Computed properties of AgBi2 (Cmcm)

AgBi2 was derived from AgP2 (P21/c) by replacing P by Sb, then replacing Sb by Bi.

Method
We optimised the atoms and lattice with plane-wave PBEsol, keeping the symmetry. For comparison we relaxed it with the machine-learned potential PET-OMat-S.

Computing times, on virtual CPUs of a shared Intel Xeon (Granite Rapids) server
Method | k-points | One run
PBEsol | 6×8×6 | 2.7 min on 1 CPU
r2SCAN | 6×8×6 | 2.1 min on 1 CPU
PET-OMat-S | n/a | under 1 s on 1 CPU
One run is the wall time to compute the 6-atom cell from scratch, at fixed geometry with those k-points, plus any analysis of its bands, orbitals and charges, which differs between methods.

A machine-learned potential finds that this structure, once disturbed, distorts and gains at least 11 meV per atom. The density of states is a broadened average over interpolated bands, and can be 20% or more from the value at the Fermi level itself. PBEsol: This metal's shear constants change too much with the k-mesh or smearing to give.

Structure
{"space_group": "Cmcm (No. 63)", "abc_angstrom": [7.477, 10.092, 4.41], "angles": [90, 90, 90], "sites": [["Bi", "8g", 0.2187, 0.3681, 0.25], ["Ag", "4c", 0, 0.0995, 0.25]]}

Stability
At 0 K, PBEsol finds no imaginary vibration at the zone centre, though PET-OMat-S finds almost no stiffness against one strain. In PBEsol it is unstable against its elements.

Properties
Property | PBEsol | PET-OMat-S
Formation energy (eV/atom) | 0.078 | 0.120
Volume per atom (Å³) | 27.73 | 29.48
Density of states at E_F (states/eV per atom) | 0.43 | n/a
Highest phonon at Γ (cm⁻¹) | 107 | 97

It has no band gap in PBEsol, and the states at the Fermi level are mainly Bi p. With 8×11×8 k-points in place of 6×8×6, PBEsol gives a density of states at E_F of 0.39 states/eV per atom.